Relaxed structures: NiAgCu2

The amount of Li in NiAgCu2 was varied, by putting it in place of one Cu atom (next to 9 Cu and 3 Ni) in cells of 32, 16 and 8 atoms. In each cell the atoms and the lattice relaxed.

NiAgCu2 (P21/m), relaxed in r2SCAN:
{"group": "P2_1/m", "cell": {"a": 4.566, "b": 2.654, "c": 8.54, "beta": 100.51}, "sites": [["Ag", "2e", 0.2517, 0.25, 0.0029], ["Cu", "2e", 0.0045, 0.25, 0.2667], ["Cu", "2e", 0.2545, 0.75, 0.5009], ["Ni", "2e", 0.4933, 0.25, 0.7325]]}

Li substituting for Cu (next to 9 Cu and 3 Ni) in NiAgCu2 (P21/m), 6.25% Li, relaxed in PBEsol:
32
Lattice="-4.5477 5.283 0.0115 -4.5477 -5.283 0.0115 3.0102 0 8.347" pbc="T T T"
Ag -3.409 -1.976 0.025
Ag -7.955 0.66 0.04
Ag -3.41 0.66 0.033
Ag -3.409 3.297 0.025
Ni -2.665 -3.288 2.221
Cu -4.946 -1.963 2.236
Ni -7.213 -0.674 2.232
Ni -2.653 -0.659 2.233
Cu -4.931 0.66 2.228
Cu -0.371 0.66 2.227
Ni -2.653 1.979 2.233
Cu -4.946 3.284 2.236
Cu -4.176 -3.298 4.194
Cu -1.921 -1.974 4.173
Cu -4.14 -0.672 4.198
Cu 0.372 -0.665 4.182
Li -6.469 0.66 4.191
Cu -1.92 0.66 4.174
Cu -4.14 1.993 4.198
Cu -1.921 3.295 4.173
Cu -1.142 -3.292 6.147
Ni -3.418 -2.006 6.13
Cu -1.152 -0.657 6.138
Ni -3.449 0.66 6.13
Ni 1.103 0.66 6.14
Cu -1.152 1.978 6.138
Ni -3.418 3.326 6.13
Cu -5.689 -0.67 6.158
Ag -2.682 -0.66 8.332
Ag 1.871 -0.66 8.34
Ag -2.682 1.981 8.332
Ag -2.677 -3.303 8.351

Li substituting for Cu (next to 9 Cu and 3 Ni) in NiAgCu2 (P21/m), 6.25% Li, relaxed in r2SCAN:
32
Lattice="-4.5712 5.312 0.0096 -4.5712 -5.312 0.0096 3.0293 0 8.3941" pbc="T T T"
Ag -3.426 -1.986 0.028
Ag -7.996 0.664 0.043
Ag -3.427 0.664 0.036
Ag -3.426 3.314 0.028
Ni -2.677 -3.302 2.242
Cu -4.954 0.664 2.246
Cu -0.371 0.664 2.249
Cu -4.972 -1.972 2.255
Ni -7.248 -0.682 2.252
Ni -2.664 -0.662 2.254
Ni -2.664 1.99 2.254
Cu -4.972 3.3 2.255
Cu -4.195 -3.315 4.215
Cu -1.931 -1.985 4.196
Cu -4.157 -0.676 4.219
Cu 0.376 -0.669 4.205
Li -6.505 0.664 4.209
Cu -1.931 0.664 4.196
Cu -4.157 2.004 4.219
Cu -1.931 3.313 4.196
Cu -1.143 -3.309 6.172
Ni -3.434 -2.019 6.153
Cu -5.714 -0.675 6.182
Cu -1.155 -0.661 6.162
Ni -3.467 0.664 6.152
Ni 1.108 0.664 6.165
Cu -1.155 1.989 6.162
Ni -3.434 3.347 6.153
Ag -2.687 -3.321 8.393
Ag -2.692 -0.664 8.371
Ag 1.884 -0.663 8.383
Ag -2.692 1.992 8.371

Li substituting for Cu (next to 9 Cu and 3 Ni) in NiAgCu2 (P21/m), 12.5% Li, relaxed in PBEsol:
16
Lattice="-4.5517 2.6405 0.0113 -4.5517 -2.6405 0.0113 3.0132 0 8.3564" pbc="T T T"
Ag -3.413 -1.98 0.03
Ag -3.416 0.66 0.025
Ni -2.666 -0.641 2.222
Cu -4.94 0.66 2.226
Cu -0.385 0.66 2.241
Ni -2.666 1.961 2.222
Li -1.916 -1.98 4.181
Cu -4.153 -0.664 4.201
Cu -1.92 0.66 4.179
Cu -4.153 1.985 4.201
Ni -3.428 0.66 6.123
Ni -3.455 -1.98 6.159
Cu -5.698 -0.665 6.166
Cu -1.146 -0.655 6.154
Ag 1.868 -0.66 8.339
Ag -2.683 -0.66 8.351

Li substituting for Cu (next to 9 Cu and 3 Ni) in NiAgCu2 (P21/m), 12.5% Li, relaxed in r2SCAN:
16
Lattice="-4.5728 2.6568 0.0126 -4.5728 -2.6568 0.0126 3.0249 0 8.4054" pbc="T T T"
Ag -3.428 -1.993 0.04
Ag -3.432 0.664 0.029
Ni -2.678 -0.64 2.247
Cu -4.963 0.664 2.248
Ni -2.678 1.969 2.247
Cu -0.389 0.664 2.265
Li -1.931 -1.993 4.204
Cu -4.172 -0.668 4.226
Cu -1.931 0.664 4.207
Cu -4.172 1.996 4.226
Ni -3.446 0.664 6.15
Ni -3.476 -1.993 6.185
Cu -5.723 -0.669 6.196
Cu -1.151 -0.66 6.184
Ag -2.699 -0.665 8.396
Ag 1.874 -0.664 8.383

Li substituting for Cu (next to 9 Cu and 3 Ni) in NiAgCu2 (P21/m), 25% Li, relaxed in PBEsol:
8
Lattice="0 -2.633 0 -4.5684 0 -0.0068 1.5106 0 -8.4098" pbc="T T T"
Ag -1.922 -1.975 -8.395
Cu -3.438 -1.975 -6.172
Ni -1.175 -0.658 -6.211
Li -0.387 -1.975 -4.211
Cu -2.624 -0.658 -4.202
Ni -1.928 -1.975 -2.251
Cu -4.17 -0.658 -2.208
Ag -1.155 -0.658 -0.023

Li substituting for Cu (next to 9 Cu and 3 Ni) in NiAgCu2 (P21/m), 25% Li, relaxed in r2SCAN:
8
Lattice="0 -2.6502 0 -4.5909 0 -0.0064 1.5188 0 -8.4568" pbc="T T T"
Ag -1.932 -1.988 -8.435
Cu -3.456 -1.988 -6.196
Ni -1.181 -0.663 -6.236
Li -0.392 -1.988 -4.235
Cu -2.633 -0.663 -4.226
Ni -1.94 -1.988 -2.275
Cu -4.184 -0.663 -2.226
Ag -1.162 -0.663 -0.03
